Computed properties of GeIn2S2Te2 (Imm2)

GeIn2S2Te2 was derived from GeSb2S2Te2 (Imm2; itself made from GeSb2Te4 by substitution) by replacing Sb by Bi, then replacing Bi by In.

We optimised the atoms and lattice with plane-wave PBE in VASP, keeping the symmetry. For comparison we relaxed it with the machine-learned potential PET-MAD-S 1.6.

Computing times, on virtual CPUs of a shared server
Method | k-points | One run
PBE (VASP) | 8×8×8 | 3 min on 6 CPUs
PET-MAD-S 1.6 | n/a | under 1 s on 1 CPU
One run is the wall time to compute the 7-atom cell from scratch, at fixed geometry with those k-points, plus any analysis of its bands, orbitals and charges, which differs between methods.

A machine-learned potential finds that this structure, once disturbed, distorts and gains at least 108 meV per atom. The density of states is a broadened average over interpolated bands, and can be 20% or more from the value at the Fermi level itself. The formation energy's elemental references include the S8 molecule.

{"space_group": "Imm2 (No. 44)", "abc_angstrom": [5.594, 6.002, 11.176], "angles": [90, 90, 90], "sites": [["S", "2b", 0.5, 0, 0.4871], ["S", "2a", 0, 0, 0.2448], ["Ge", "2a", 0, 0, 0.0352], ["In", "2a", 0, 0, 0.493], ["In", "2b", 0.5, 0, 0.2568], ["Te", "2b", 0, 0.5, 0.483], ["Te", "2a", 0, 0, 0.7501]]}

At 0 K, PET-MAD-S 1.6 finds it unstable, with imaginary vibration at the zone centre (down to 138i cm⁻¹).

Formation energy (eV/atom): PBE gives −0.182, PET-MAD-S 1.6 gives −0.301
Volume per atom (Å³): PBE gives 26.80, PET-MAD-S 1.6 gives 26.21
Density of states at E_F (states/eV per atom): PBE gives 0.28

It has no band gap in PBE.